Relaxed structures: YCd3

In YCd3 at 3 GPa, every Y atom was replaced by Li, Sc, La or Lu. Each began in the structure of YCd3, and the atoms and the lattice relaxed at 3 GPa within its symmetry.

LiCd3 (Fm-3m), at 3 GPa, relaxed in r2SCAN (VASP):
{"group": "Fm-3m", "cell": {"a": 6.683}, "sites": [["Cd", "4b", 0, 0, 0.5], ["Cd", "8c", 0.25, 0.25, 0.25], ["Li", "4a", 0, 0, 0]]}

LiCd3 (Fm-3m), at 3 GPa, relaxed in PBEsol (VASP):
{"group": "Fm-3m", "cell": {"a": 6.623}, "sites": [["Cd", "4b", 0, 0, 0.5], ["Cd", "8c", 0.25, 0.25, 0.25], ["Li", "4a", 0, 0, 0]]}

ScCd3 (Fm-3m), at 3 GPa, relaxed in r2SCAN (VASP):
{"group": "Fm-3m", "cell": {"a": 6.853}, "sites": [["Cd", "4b", 0, 0, 0.5], ["Cd", "8c", 0.25, 0.25, 0.25], ["Sc", "4a", 0, 0, 0]]}

ScCd3 (Fm-3m), at 3 GPa, relaxed in PBEsol (VASP):
{"group": "Fm-3m", "cell": {"a": 6.783}, "sites": [["Cd", "4b", 0, 0, 0.5], ["Cd", "8c", 0.25, 0.25, 0.25], ["Sc", "4a", 0, 0, 0]]}

LaCd3 (Fm-3m), at 3 GPa, relaxed in r2SCAN (VASP):
{"group": "Fm-3m", "cell": {"a": 7.262}, "sites": [["Cd", "4b", 0, 0, 0.5], ["Cd", "8c", 0.25, 0.25, 0.25], ["La", "4a", 0, 0, 0]]}

LaCd3 (Fm-3m), at 3 GPa, relaxed in PBEsol (VASP):
{"group": "Fm-3m", "cell": {"a": 7.174}, "sites": [["Cd", "4b", 0, 0, 0.5], ["Cd", "8c", 0.25, 0.25, 0.25], ["La", "4a", 0, 0, 0]]}

LaCd3 (Fm-3m), at 3 GPa, relaxed in LDA (Quantum ESPRESSO):
{"group": "Fm-3m", "cell": {"a": 7.092}, "sites": [["Cd", "4b", 0, 0, 0.5], ["Cd", "8c", 0.25, 0.25, 0.25], ["La", "4a", 0, 0, 0]]}

LuCd3 (Fm-3m), at 3 GPa, relaxed in r2SCAN (VASP):
{"group": "Fm-3m", "cell": {"a": 6.969}, "sites": [["Cd", "4b", 0, 0, 0.5], ["Cd", "8c", 0.25, 0.25, 0.25], ["Lu", "4a", 0, 0, 0]]}

LuCd3 (Fm-3m), at 3 GPa, relaxed in PBEsol (VASP):
{"group": "Fm-3m", "cell": {"a": 6.901}, "sites": [["Cd", "4b", 0, 0, 0.5], ["Cd", "8c", 0.25, 0.25, 0.25], ["Lu", "4a", 0, 0, 0]]}
